Computed properties of MnPb4S2Te3 (I4mm)

This crystal was modelled from SnGe4S2Te3 (I4mm; itself made from GeTe by substitution) by replacing Ge by Pb, then replacing Sn by Mn.

Method
VASP relaxed the cell in PBEsol, with PBE PAW potentials (S, Mn_pv, Te, Pb_d), a 500 eV cutoff, Gaussian smearing of 0.1 eV. That geometry also served for the hybrid HSE06 (VASP). A copy was also relaxed with the machine-learned potential PET-OMat-S.

Computing times, on virtual CPUs of a shared AMD EPYC server
Method | k-points | One run
PBEsol (VASP) | 8×8×8 | not given
r2SCAN (VASP) | 8×8×8 | not given
HSE06 (VASP) | 4×4×4 | not given
PET-OMat-S | n/a | under 1 s on 1 CPU
PBEsol+DMFT (w2dynamics) | 8×8×8 | 23 min on 8 CPUs
One run is the wall time to compute the 10-atom cell from scratch, at fixed geometry with those k-points, plus any analysis of its bands, orbitals and charges, which differs between methods. DMFT's k-points and times are for primitive cells, which can have fewer atoms, and one run covers its bands and all the iterations of its loop.

A machine-learned potential finds that this structure, once disturbed, distorts and gains at least 20 meV per atom. Spin-orbit coupling is left out of the properties listed below, though the crystal holds Pb and Te. The formation energy's elemental references include antiferromagnetic fcc Mn and the S8 molecule. The spins were started parallel, and another order may lie lower.

Structure
The crystal is tetragonal (I4mm). Its primitive cell in POSCAR format:
MnPb4S2Te3
1.0
-4.343 0 0
0 -4.343 0
-2.1715 2.1715 15.1517
S Pb Mn Te
2 4 1 3
Direct
0.3092 0.6908 0.3817
0.7004 0.2996 0.5992
0.9996 0.0004 0.0008
0.7991 0.2009 0.4018
0.2076 0.7924 0.5848
0.6043 0.3957 0.7915
0.3906 0.6094 0.2188
0.8978 0.1022 0.2043
0.1049 0.8951 0.7902
0.4865 0.5135 0.0269

Stability
At 0 K, PET-OMat-S finds it unstable, with imaginary vibration at the zone centre (down to 58i cm⁻¹).

Properties
Band gap (eV): PBEsol gives 0.10, HSE06 gives 0.77
Formation energy (eV/atom): PBEsol gives −0.288, PET-OMat-S gives −0.343
Spin moment per atom (μB): PBEsol gives 0.50, HSE06 gives 0.50
Volume per atom (Å³): PBEsol gives 28.58, PET-OMat-S gives 30.52

The PBEsol gap is so narrow that the bands may be crossed or inverted. Dynamical mean-field theory (PBEsol+DMFT in w2dynamics; U = 6 eV and J = 0.76 eV on Mn d; a static U of 3 eV on S p and 2 eV on Te p) describes the paramagnet at 600 K. Such results depend on U and J, and a gap is typically 0.6 eV off. The paramagnet is an insulator, whose states are 8% Mn d just below the gap and 1% just above. It has a gap of about 0.6 eV and unscreened d moments of up to 4.8 μB.